Relaxed structures: TaVN2

Films of TaVN2 with (100) faces were cut to different thicknesses. Each has the bulk's composition, and bare surfaces. Indices refer to the conventional cell of the ordered crystal (Imm2). On the hexagonal axes of the simpler crystal in which V and Ta aren't told apart, (100) is of the type {11-20}. The in-plane lattice was held at the bulk's, and all atoms relaxed.

The (100) surface of TaVN2 (Imm2), 4.3 Å film, relaxed in PBEsol (VASP):
12
Lattice="5.5059 0 0 0 4.8972 0 0 0 15.8492" pbc="T T F"
Ta 0 2.511 6.539
N 1.362 3.988 6.615
N 4.144 3.988 6.615
V 2.753 2.62 6.717
Ta 2.753 0.017 7.925
N 1.348 1.61 7.925
N 4.158 1.61 7.925
V 0 4.827 7.925
V 2.753 2.62 9.132
N 1.362 3.988 9.234
N 4.144 3.988 9.234
Ta 0 2.511 9.31

The (100) surface of TaVN2 (Imm2), 5.7 Å film, relaxed in PBEsol (VASP):
16
Lattice="5.5059 0 0 0 4.8972 0 0 0 17.2737" pbc="T T F"
Ta 0 2.541 6.541
N 1.374 3.975 6.638
N 4.132 3.975 6.638
V 2.753 2.589 6.705
Ta 2.753 0.01 7.895
N 1.379 1.63 7.885
N 4.127 1.63 7.885
V 0 4.869 7.906
V 2.753 2.421 9.368
Ta 0 2.458 9.379
N 1.374 4.079 9.389
N 4.132 4.079 9.389
V 0 0.141 10.569
N 1.379 1.527 10.636
N 4.127 1.527 10.636
Ta 2.753 0.093 10.733

The (100) surface of TaVN2 (Imm2), 7.1 Å film, relaxed in PBEsol (VASP):
20
Lattice="5.5059 0 0 0 4.8972 0 0 0 18.6983" pbc="T T F"
Ta 0 2.533 6.533
N 1.374 3.968 6.639
N 4.132 3.968 6.639
V 2.753 2.584 6.701
Ta 2.753 0.02 7.891
N 1.375 1.629 7.901
N 4.131 1.629 7.901
V 0 4.857 7.918
Ta 0 2.453 9.349
V 2.753 2.456 9.349
N 1.36 4.109 9.349
N 4.146 4.109 9.349
Ta 2.753 0.02 10.807
N 1.375 1.629 10.797
N 4.131 1.629 10.797
V 0 4.857 10.781
V 2.753 2.584 11.997
N 1.374 3.968 12.059
N 4.132 3.968 12.059
Ta 0 2.533 12.165

The (100) surface of TaVN2 (Imm2), 8.5 Å film, relaxed in PBEsol (VASP):
24
Lattice="5.5059 0 0 0 4.8972 0 0 0 20.1229" pbc="T T F"
Ta 0 2.526 6.532
N 1.373 3.963 6.633
N 4.133 3.963 6.633
V 2.753 2.581 6.695
Ta 2.753 0.016 7.882
N 1.377 1.627 7.908
N 4.129 1.627 7.908
V 0 4.856 7.91
Ta 0 2.464 9.351
V 2.753 2.451 9.354
N 1.363 4.103 9.356
N 4.142 4.103 9.356
V 0 0.002 10.769
Ta 2.753 0.015 10.771
N 1.389 1.655 10.766
N 4.116 1.655 10.766
V 2.753 2.407 12.213
Ta 0 2.465 12.24
N 1.376 4.076 12.214
N 4.13 4.076 12.214
V 0 0.132 13.428
N 1.38 1.514 13.49
N 4.126 1.514 13.49
Ta 2.753 0.077 13.591
